TiNiCo2Al10 (I4/mmm)

TiNiCo2Al10 was derived from TiCoAl5 (P4/mmm) by replacing 50% of the Ti by Ni in an ordered pattern.

We optimised the atoms and lattice with plane-wave r2SCAN in VASP, keeping the symmetry. For comparison we relaxed it with PBEsol (VASP) and the machine-learned potential MACE-MPA-0.

Computing times, on virtual CPUs of a shared AMD EPYC server
Method | k-points | One run
r2SCAN (VASP) | 6×6×6 | not given
PBEsol (VASP) | 6×6×6 | not given
MS2 (GPAW) | 6×6×6 | 9.8 min on 8 CPUs
HSE06 (VASP) | 6×6×6 | not given
MACE-MPA-0 | n/a | under 1 s on 1 CPU
One run is the wall time to compute the 14-atom cell from scratch, at fixed geometry with those k-points, plus any analysis of its bands, orbitals and charges, which differs between methods. HSE06 (VASP) takes its exact exchange from every second k-point along each axis.

A machine-learned potential finds that this structure, once disturbed, distorts and gains at least 6 meV per atom. The properties listed below are for a state with no moment on Co or Ni. Optical values are for the mean permittivity over polarisations, from direct transitions, broadened by 0.1 eV or more, and lack excitons, local fields and phonons. They have a k-mesh of their own (8×8×8), which can leave them a few per cent off. Free electrons have Gaussian fillings of 0.2 eV here, and an assumed damping of 0.1 eV. In tests on known metals, the reflectance of orange or red light was typically 5 points off, but up to 30 in coloured ones such as copper and gold. In tests on known crystals, the index and extinction at 193 nm were typically 0.1 off, and at times 0.6.

The crystal is tetragonal (I4/mmm). Its primitive cell in extended XYZ format, in Å:
14
Lattice="-4.0413 4.0413 0 -4.0413 -4.0413 0 4.0413 0 6.2853" pbc="T T T"
Al -2.021 -2.021 0
Al -2.021 2.021 0
Al -4.041 -2.017 1.844
Al -4.041 2.017 1.844
Al 0 2.017 4.442
Al 0 -2.017 4.442
Al -6.058 0 1.844
Al -2.025 0 1.844
Al 2.017 0 4.442
Al -2.017 0 4.442
Ni 0 0 0
Ti -4.041 0 0
Co 0 0 3.06
Co -4.041 0 3.226

Property | r2SCAN | PBEsol | MACE-MPA-0
Formation energy (eV/atom) | −0.339 | −0.346 | −0.364
Volume per atom (Å³) | 14.66 | 14.66 | 14.90
Reflectance at 589 nm (%) | 47.9 | 51.7 | n/a
Refractive index at 589 nm | 3.47 | 3.75 | n/a
Extinction coefficient at 193 nm | 2.65 | 2.65 | n/a

It has no band gap in r2SCAN. It has none in HSE06 either. The force field EAM disagrees on the volume per atom, giving 16.72 Å³.

At 0 K, MACE-MPA-0 finds it unstable, with imaginary vibration at the zone centre (down to 57i cm⁻¹).